Tetragonal LaCoIn2Bi from first principles

The starting structure is a calculated one from the Alexandria database (agm001621777).

How was it computed?
r2SCAN: meta-GGA DFT (our DFT code), gave the structure
HSE06: hybrid DFT (our DFT code), relaxed for itself
PBEsol: plane-wave DFT (our DFT code), relaxed for itself
PET-OMat-S: machine-learned potential, relaxed for itself

Computing times, on virtual CPUs of a shared AMD EPYC server
Method | k-points | One run
r2SCAN (our DFT code) | 8×8×8 | 44 s on 1 CPU
r2SCAN (GPAW) | 8×8×8 | not given
PBEsol (our DFT code) | 8×8×8 | 34 s on 1 CPU
MVS (VASP) | 8×8×8 | not given
r2SCAN (our DFT code, second run) | 8×8×8 | 30 s on 1 CPU
HSEsol (our DFT code) | 8×8×8 | 75 s on 8 CPUs
HSE06 (our DFT code) | 8×8×8 | 39 s on 8 CPUs
PET-OMat-S | n/a | under 1 s on 1 CPU
PBEsol+DMFT (w2dynamics) | 8×8×8 | not given
One run is the wall time to compute the 5-atom cell from scratch, at fixed geometry with those k-points, plus any analysis of its bands, orbitals and charges, which differs between methods. DMFT's k-points and times are for primitive cells, which can have fewer atoms, and one run covers its bands and all the iterations of its loop.

The properties listed below are for a state with no moment on Co. HSE06 tends to make a metal's bands too wide and its moments too large, so a GGA is often nearer to measurement. The density of states is a broadened average over interpolated bands, and can be 20% or more from the value at the Fermi level itself.

What does the calculation predict?
Property | r2SCAN | HSE06 | PBEsol | PET-OMat-S
Formation energy (eV/atom) | −0.385 | −0.320 | −0.382 | −0.366
Volume per atom (Å³) | 25.64 | 25.47 | 24.81 | 26.24
Bulk modulus (GPa) | 67 | 67 | 70 | 57
Density of states within 0.4 eV of E_F (states/eV per atom) | 0.68 | 0.48 | 0.72 | n/a
Shear modulus (GPa) | 25 | 26 | 26 | 23
Debye temperature from elasticity (K) | 196 | 201 | 202 | 190

It has no band gap in r2SCAN. It has none in HSEsol or HSE06 either. Local-orbital vdW-DF in the program SIESTA disagrees on the volume per atom, giving 28.14 Å³. Dynamical mean-field theory (PBEsol+DMFT in w2dynamics; U = 7.3 eV and J = 0.88 eV on Co d; no 4f states) describes the paramagnet at 600 K. Such results depend on U and J. The paramagnet is a Fermi liquid. It has a mass enhancement of 1.1 and no large unscreened d moment.

What is known of its stability?
At 0 K, PBEsol finds no imaginary vibration at the zone centre, though PET-OMat-S finds a vibration that is very soft or unstable.

Where are the atoms?
The crystal is tetragonal, P4/mmm (No. 123), with a = 5.006 Å, c = 5.116 Å. Its sites are Co 1b (0, 0, 1/2); In 2e (0, 1/2, 1/2); La 1a (0, 0, 0); Bi 1c (1/2, 1/2, 0).